Tetragonal NaAgGaAlO4 from first principles

This crystal was built from Ag2GaAlO4 (I-4) by replacing 50% of the Ag by Na in an ordered pattern.

Method
We optimised the atoms and lattice with plane-wave PBEsol in VASP, keeping the symmetry. For comparison we relaxed it with the hybrid HSE06 (VASP), the machine-learned potential MACE-MPA-0 and r2SCAN (VASP).

Computing times, on virtual CPUs of a shared AMD EPYC server
Method | k-points | One run
PBEsol (VASP) | 7×7×7 | 1.9 min on 1 CPU
r2SCAN (VASP) | 7×7×7 | 3.4 min on 2 CPUs
CAM-B3LYP (VASP) | 3×3×3 | 5.2 min on 16 CPUs
HSE06 (VASP) | 3×3×3 | 3.9 min on 16 CPUs
RPA@r2SCAN (VASP) | n/a | 76 min on 16 CPUs
MACE-MPA-0 | n/a | under 1 s on 1 CPU
One run is the wall time to compute the 8-atom cell from scratch, at fixed geometry with those k-points, plus any analysis of its bands, orbitals and charges, which differs between methods. Semilocal runs correct the energies, forces and stresses of CAM-B3LYP (VASP) and HSE06 (VASP) for a coarse k-mesh, and a single run's time leaves them out. The RPA's time for a cell covers about twenty starts of its program, on the primitive cell and several k-meshes, which count as one run.

The HSE06 k-mesh is coarse, which can put its gap about 0.05 eV off.

Properties
Property | PBEsol | HSE06 | MACE-MPA-0 | r2SCAN
Band gap (eV) | 1.06 | 2.87 | n/a | 1.65
Formation energy (eV/atom) | −1.913 | −1.988 | −2.005 | −2.102
Volume per atom (Å³) | 12.83 | 12.97 | 13.44 | 12.86
Mean static permittivity | 8.3 | n/a | n/a | n/a
Bulk modulus (GPa) | 101 | n/a | 85 | n/a
Harmonic-mean electron mass (m_e) | 0.326 | 0.366 | n/a | 0.355
Mean electronic permittivity | 3.70 | n/a | n/a | n/a
Shear modulus (GPa) | 33 | n/a | 34 | n/a
Debye temperature from elasticity (K) | 380 | n/a | 388 | n/a

In PBEsol the gap is indirect; the valence edge is mainly Ag d and O p; the conduction edge is mainly O s and Ag s. CAM-B3LYP typically makes a semiconductor's gap 2.5 eV too wide. The hybrid CAM-B3LYP in the program VASP disagrees on the band gap, giving 6.01 eV.

Stability
At 0 K, PBEsol finds no imaginary vibration at the zone centre. The RPA's numerical error is about 5 meV per atom in a crystal with a clear gap and 15 in one without, or at times three times that, so it doesn't resolve smaller differences. In RPA@r2SCAN (VASP), at the PBEsol geometry and so with some strain energy, this crystal's formation energy from the elements is −2.108 eV/atom.

Structure
Tetragonal, I-4 (No. 82), with a = 4.991 Å, c = 8.238 Å
O 8g (0.163, 0.258, 0.373)
Al 2c (0, 1/2, 1/4)
Ga 2b (0, 0, 1/2)
Na 2a (0, 0, 0)
Ag 2d (1/2, 0, 1/4)

Na has 4 O at 2.32 Å; Al has 4 O at 1.77 Å; Ga has 4 O at 1.85 Å.